Magnetic moments of Na2Co2O3 (P21/c)

The starting structure is Materials Project mp-774332.

VASP relaxed the atoms and the lattice in PBE+U, with PBE PAW potentials (O, Na_pv, Co), a 520 eV cutoff, Gaussian smearing of 0.05 eV, U = 3.32 eV on Co d and 4×4×2 k-points along the computed cell's own vectors. r2SCAN was run once at that geometry, with no U, from the same starting spins. The spins are collinear and spin–orbit coupling is left out, so no moment has an orbital part. An atom's moment is the part within a sphere round it, so the atoms' moments needn't add up to the cell's. In a test, such moments on V to Ni lay typically 0.2 to 0.4 μB from measured ordered moments. In a test, a search of spin orders like the one below ended with antiparallel spins for three in four known antiferromagnets, and with parallel ones for seven in eight ferromagnets.

Computing times, on virtual CPUs of a shared server
Method | k-points | Work | Runs | Total CPU time
PBE+U (VASP) | 4×4×2 | 1 cell of 28 atoms, relaxed | 7 | 5.6 h
r2SCAN (VASP) | 4×4×2 | 1 cell of 28 atoms, fixed geometry | 1 | 94 min
A total includes any relaxation, mostly from another method's geometry, and further runs for band edges, spin states, other properties or references, whose cells and meshes can differ.

The PBE+U formation energy is against the pure elements, each relaxed by the same method but with no U on Co. It includes the fitted corrections of Wang et al. (2021) that the Materials Project uses: −0.687 eV for each O and −1.638 eV for each Co. In a test on known compounds, such values lay typically 0.05 eV per atom from measured enthalpies, and over 0.18 in one case of ten. It doesn't show whether the crystal is stable against other compounds.

The crystal is monoclinic (P21/c). Its 28-atom cell in fractional coordinates:
a, b, c = 5.882, 6.077, 10.285 Å; α, β, γ = 87.85°, 90°, 90°
O 0.5 0.75 0.25
O 0 0.25 0.25
O 0.0919 0.8247 0.429
O 0.4081 0.3247 0.429
O 0.5919 0.1753 0.071
O 0.9081 0.6753 0.071
O 0.5 0.25 0.75
O 0 0.75 0.75
O 0.0919 0.3247 0.929
O 0.4081 0.8247 0.929
O 0.5919 0.6753 0.571
O 0.9081 0.1753 0.571
Na 0.6513 0.0855 0.3202
Na 0.8487 0.5855 0.3202
Na 0.1513 0.9145 0.1798
Na 0.3487 0.4145 0.1798
Na 0.6513 0.5855 0.8202
Na 0.8487 0.0855 0.8202
Na 0.1513 0.4145 0.6798
Na 0.3487 0.9145 0.6798
Co 0.3765 0.6604 0.4197
Co 0.8765 0.3396 0.0803
Co 0.1235 0.1604 0.4197
Co 0.6235 0.8396 0.0803
Co 0.3765 0.1604 0.9197
Co 0.8765 0.8396 0.5803
Co 0.1235 0.6604 0.9197
Co 0.6235 0.3396 0.5803

Spin moments in μB, in the same order of atoms:
PBE+U: 0.00 0.00 −0.04 0.04 −0.04 0.04 0.00 0.00 0.04 −0.04 0.04 −0.04 0.00 0.00 0.00 0.00 0.00 0.00 0.00 0.00 2.58 2.58 −2.58 −2.58 −2.58 −2.58 2.58 2.58
r2SCAN: 0.00 0.00 −0.05 0.05 −0.05 0.05 0.00 0.00 0.05 −0.05 0.05 −0.05 0.00 0.00 0.00 0.00 0.00 0.00 0.00 0.00 2.49 2.49 −2.49 −2.49 −2.49 −2.49 2.49 2.49

Net spin moment of the 28-atom cell: PBE+U gives 0.00 μB, r2SCAN gives 0.00 μB
Formation energy: PBE+U gives −1.433 eV/atom
Volume: PBE+U gives 13.12 Å³ per atom

In PBE+U the state given has antiparallel spins that cancel, and a gap at the computed k-points. Its spins started with sizes of 4 μB on Co. The cell was doubled to hold this order. The crystal was first relaxed from a start with parallel spins, and two other patterns of signs were then tried at that geometry. The lower lay 64 meV per atom of Co below the first state, so it was relaxed in its turn and is the one given. The first had parallel spins, with a net moment of 24.00 μB for this cell. An order that wasn't tried may lie lower. The relaxation kept the symmetry of the atoms and their starting spins. Any distortions of under 0.02 Å were then averaged out.